In5GaPSb4As (Cm)

In5GaPSb4As was derived from In5GaPSb5 (Cm; itself made from InSb by substitution) by replacing 20% of the Sb by As in an ordered pattern.

Method
Structure relaxed by PBE in the program VASP. Relaxed separately: the machine-learned potential SevenNet-l3i5.

Computing times, on virtual CPUs of a shared server
Method | k-points | One run
PBE (VASP) | 6×6×2 | 3.4 min on 4 CPUs
HSE06 (VASP) | 3×3×1 | 9.1 min on 4 CPUs
SevenNet-l3i5 | n/a | under 1 s on 1 CPU
One run is the wall time to compute the 12-atom cell from scratch, at fixed geometry with those k-points, plus any analysis of its bands, orbitals and charges, which differs between methods.

The formation energy's elemental references include orthorhombic P.

Structure
data_In5GaPSb4As
_symmetry_space_group_name_H-M 'Cm'
_symmetry_Int_Tables_number 8
_cell_length_a 14.87
_cell_length_b 4.513
_cell_length_c 12.786
_cell_angle_alpha 90
_cell_angle_beta 115.13
_cell_angle_gamma 90
loop_
_atom_site_label
_atom_site_fract_x
_atom_site_fract_y
_atom_site_fract_z
P1 0.825 0 0.5254
Ga1 0.6688 0 0.3517
In1 0.0054 0 0.0057
In2 0.9854 0 0.4866
In3 0.3298 0 0.6395
In4 0.6706 0 0.8309
In5 0.3427 0 0.186
As1 0.509 0 0.3821
Sb1 0.1636 0 0.6953
Sb2 0.4956 0 0.8655
Sb3 0.8345 0 0.0495
Sb4 0.1697 0 0.2319

Ga has 1 As at 2.56, 1 P at 2.44 and 2 Sb at 2.73 Å.

Properties
Property | Method and value
Formation energy (eV/atom) | PBE gives −0.142, SevenNet-l3i5 gives −0.156
Volume per atom (Å³) | PBE gives 32.37, SevenNet-l3i5 gives 32.39
Bulk modulus (GPa) | SevenNet-l3i5 gives 42

It has no band gap in PBE. mBJ in the program VASP has no result, as it failed a test of convergence.

Stability
At 0 K, SevenNet-l3i5 finds no imaginary vibration in a supercell of 48 atoms. Its PBE energy of mixing from In5GaPSb5 and In5GaPAs5 in the Cm structure is +5 meV/atom.